Relaxed structures: W3Mo4

Films of W3Mo4 with (110) faces were cut to different thicknesses. Each has the bulk's composition, and bare surfaces. Indices refer to the conventional cell of the ordered crystal (C2/m). On the cubic axes of the simpler crystal in which Mo and W aren't told apart, (110) is of the type {431}. The in-plane lattice was held at the bulk's, and all atoms relaxed.

W3Mo4 (C2/m), relaxed in PBEsol (VASP):
{"group": "C2/m", "cell": {"a": 18.044, "b": 4.436, "c": 2.727, "beta": 95.78}, "sites": [["Mo", "4i", 0.0713, 0, 0.2126], ["Mo", "4i", 0.1427, 0.5, 0.9302], ["W", "2d", 0, 0.5, 0.5], ["W", "4i", 0.2142, 0, 0.6449]]}

The (110) surface of W3Mo4 (C2/m), 4.3 Å film, relaxed in PBEsol (VASP):
7
Lattice="2.7269 0.0004 0 -0.91 9.2459 0 0 0 16.6968" pbc="T T F"
Mo 0.314 1.238 6.788
W 1.32 3.687 7.242
Mo -0.431 6.231 7.714
W 0.453 8.714 8.348
Mo 2.248 1.95 8.983
W 0.497 4.494 9.454
Mo 1.502 6.943 9.909

The (110) surface of W3Mo4 (C2/m), 8.6 Å film, relaxed in PBEsol (VASP):
14
Lattice="2.7269 0.0004 0 -0.91 9.2459 0 0 0 21.0078" pbc="T T F"
Mo 0.403 1.317 6.702
W 1.325 3.749 7.209
Mo -0.428 6.214 7.782
W 0.47 8.68 8.315
Mo 2.293 1.942 8.973
W 0.455 4.453 9.56
Mo 1.373 6.959 10.199
Mo 0.443 0.158 10.808
W 1.361 2.664 11.448
Mo -0.476 5.175 12.035
W 0.436 7.683 12.693
Mo 2.245 0.903 13.226
W 0.491 3.368 13.799
Mo 1.414 5.8 14.306

The (110) surface of W3Mo4 (C2/m), 12.9 Å film, relaxed in PBEsol (VASP):
21
Lattice="2.7269 0.0004 0 -0.91 9.2459 0 0 0 25.3188" pbc="T T F"
Mo 0.406 1.311 6.697
W 1.333 3.737 7.222
Mo -0.472 6.219 7.792
W 0.458 8.684 8.313
Mo 2.282 1.951 8.968
W 0.447 4.454 9.582
Mo 1.384 6.948 10.181
Mo 0.465 0.17 10.797
W 1.36 2.669 11.446
Mo -0.46 5.175 12.042
W 0.453 7.649 12.659
Mo 2.277 0.878 13.277
W 0.456 3.383 13.873
Mo 1.352 5.883 14.522
Mo -0.478 8.35 15.138
W 1.369 1.599 15.737
Mo 2.261 4.102 16.351
W 0.449 6.614 17.006
Mo 1.379 9.08 17.527
W 0.483 2.315 18.097
Mo 1.411 4.741 18.622
